Relaxed structures: Y2AlSnSi2

Films of Y2AlSnSi2 with (010) faces were cut to different thicknesses. Each has the bulk's composition, and bare surfaces. Indices refer to the conventional cell of the ordered crystal (C2/m). The in-plane lattice was held at the bulk's, and all atoms relaxed.

The (010) surface of Y2AlSnSi2 (C2/m), 4.2 Å film, relaxed in PBEsol (VASP):
12
Lattice="5.8942 0 0 -0.3851 10.0662 0 0 0 15.0757" pbc="T T F"
Sn 2.755 5.033 6.096
Si 1.929 0.716 6.522
Si 3.58 9.35 6.522
Y 4.354 2.208 6.648
Y 1.155 7.858 6.648
Al -0.193 5.033 7.035
Al 0 0 8.041
Y 1.348 2.825 8.427
Y 4.161 7.241 8.427
Si 3.773 4.317 8.554
Si 1.736 5.749 8.554
Sn 2.947 0 8.98

The (010) surface of Y2AlSnSi2 (C2/m), 6.2 Å film, relaxed in PBEsol (VASP):
18
Lattice="5.8942 0 0 -0.3851 10.0662 0 0 0 17.1514" pbc="T T F"
Si 0.937 0.853 6.373
Sn 2.755 5.033 6.351
Si 4.573 9.213 6.373
Y 4.13 2.003 6.572
Al -0.193 5.033 6.616
Y 1.379 8.063 6.572
Al 0 0 8.576
Sn 2.947 0 8.576
Y 1.24 2.95 8.576
Si 4.314 4.039 8.576
Si 1.195 6.027 8.576
Y 4.269 7.116 8.576
Al -0.193 5.033 10.535
Y 4.13 2.003 10.58
Y 1.379 8.063 10.58
Si 0.937 0.853 10.778
Sn 2.755 5.033 10.8
Si 4.573 9.213 10.778

The (010) surface of Y2AlSnSi2 (C2/m), 8.3 Å film, relaxed in PBEsol (VASP):
24
Lattice="5.8942 0 0 -0.3851 10.0662 0 0 0 19.2271" pbc="T T F"
Sn 2.755 5.033 6.307
Si 0.973 0.812 6.431
Si 4.536 9.254 6.431
Al -0.193 5.033 6.527
Y 4.197 2.016 6.574
Y 1.312 8.05 6.574
Si 4.367 4.053 8.508
Si 1.142 6.014 8.508
Sn 2.947 0 8.578
Y 1.343 2.975 8.553
Y 4.166 7.091 8.553
Al 0 0 8.695
Al -0.193 5.033 10.532
Sn 2.755 5.033 10.649
Si 1.334 0.98 10.719
Y 4.359 2.058 10.674
Y 1.15 8.008 10.674
Si 4.175 9.086 10.719
Al 0 0 12.701
Y 1.504 3.017 12.653
Y 4.005 7.049 12.653
Si 4.729 4.221 12.796
Si 0.78 5.845 12.796
Sn 2.947 0 12.92
